Computed properties of Ca2TiCrO6 (P4/mmm)

This crystal was built from Ca2TiMnO6 (P4/mmm; itself made from SrTiO3 by substitution) by replacing Mn by Cr.

PBEsol: plane-wave DFT, gave the structure
PET-OMat-S: machine-learned potential, relaxed for itself

Computing times, on virtual CPUs of a shared Intel Xeon (Granite Rapids) server
Method | k-points | One run
PBEsol | 8×8×4 | 46 s on 1 CPU
r2SCAN | 8×8×4 | 1.9 min on 2 CPUs
HSE03 | 5×5×2 | 4 min on 1 CPU
PET-OMat-S | n/a | under 1 s on 1 CPU
One run is the wall time to compute the 10-atom cell from scratch, at fixed geometry with those k-points, plus any analysis of its bands, orbitals and charges, which differs between methods.

A machine-learned potential finds that this structure, once disturbed, distorts and gains at least 62 meV per atom. The density of states is a broadened average over interpolated bands, and can be 20% or more from the value at the Fermi level itself. Bulk Ca2TiCrO6 was computed with parallel spins. At its relaxed geometry under PBEsol, the lower of two antiparallel starts ends within 15 meV per magnetic atom, so the true order is left open.

The crystal is tetragonal (P4/mmm). Its primitive cell in POSCAR format:
Ca2TiCrO6
1.0
3.782 0 0
0 3.782 0
0 0 7.5876
O Ca Ti Cr
6 2 1 1
Direct
0 0.5 0
0.5 0 0
0.5 0.5 0.7458
0 0.5 0.5
0.5 0 0.5
0.5 0.5 0.2542
0 0 0.7456
0 0 0.2544
0.5 0.5 0
0.5 0.5 0.5

Property | PBEsol | PET-OMat-S
Formation energy (eV/atom) | −2.812 | n/a
Spin moment per atom (μB) | 0.20 | n/a
Volume per atom (Å³) | 10.85 | 11.42
Bulk modulus (GPa) | n/a | 169
Density of states at E_F (states/eV per atom) | 0.31 | n/a

It has no band gap in PBEsol, and the states at the Fermi level are mainly Cr d and O p.

At 0 K, PET-OMat-S finds it unstable, with imaginary vibration at the zone centre (down to 101i cm⁻¹).